Relaxed structures: TaNbWC3

Films of TaNbWC3 with (110) faces were cut to different thicknesses. Each has the bulk's composition, and bare surfaces. The in-plane lattice was held at the bulk's, and all atoms relaxed.

The (110) surface of TaNbWC3 (I4mm), 4.4 Å film, relaxed in LDA (GPAW):
12
Lattice="4.3799 0 0 -2.1899 6.5568 0 0 0 15.19" pbc="T T F"
C 0 0.027 6.547
C 2.19 2.172 6.503
C 0 4.361 6.452
W 0 2.215 6.64
Nb 2.19 4.358 6.579
Ta 0 6.538 6.568
C 2.19 0.027 8.643
W 2.19 2.215 8.55
Nb 0 4.358 8.611
Ta 2.19 6.538 8.622
C 0 2.172 8.687
C 2.19 4.361 8.738

The (110) surface of TaNbWC3 (I4mm), 6.6 Å film, relaxed in LDA (GPAW):
18
Lattice="4.3799 0 0 -2.1899 6.5568 0 0 0 17.3801" pbc="T T F"
C 0 0.036 6.433
C 2.19 2.172 6.429
C 0 4.349 6.382
Ta 2.19 0.01 6.628
Nb 2.19 4.345 6.622
W 0 2.2 6.693
C 2.19 0.032 8.69
C 0 2.159 8.69
W 2.19 2.257 8.69
Nb 0 4.346 8.69
C 2.19 4.373 8.69
Ta 2.19 6.507 8.69
W 0 2.2 10.687
Ta 2.19 0.01 10.752
Nb 2.19 4.345 10.758
C 0 0.036 10.947
C 2.19 2.172 10.951
C 0 4.349 10.998

The (110) surface of TaNbWC3 (I4mm), 8.8 Å film, relaxed in LDA (GPAW):
24
Lattice="4.3799 0 0 -2.1899 6.5568 0 0 0 19.5701" pbc="T T F"
C 2.19 2.178 6.429
C 0 4.354 6.437
C 0 0.03 6.453
Ta 2.19 0.007 6.61
Nb 2.19 4.362 6.597
W 0 2.187 6.677
C 2.19 0.025 8.648
C 2.19 4.367 8.639
C 0 2.166 8.684
W 2.19 2.224 8.651
Nb 0 4.331 8.744
Ta 2.19 6.554 8.742
Nb 2.19 4.331 10.826
Ta 0 6.554 10.828
C 0 0.025 10.922
W 0 2.224 10.919
C 2.19 2.166 10.886
C 0 4.367 10.931
W 2.19 2.187 12.893
Ta 0 0.007 12.96
Nb 0 4.362 12.973
C 2.19 0.03 13.117
C 0 2.178 13.141
C 2.19 4.354 13.133
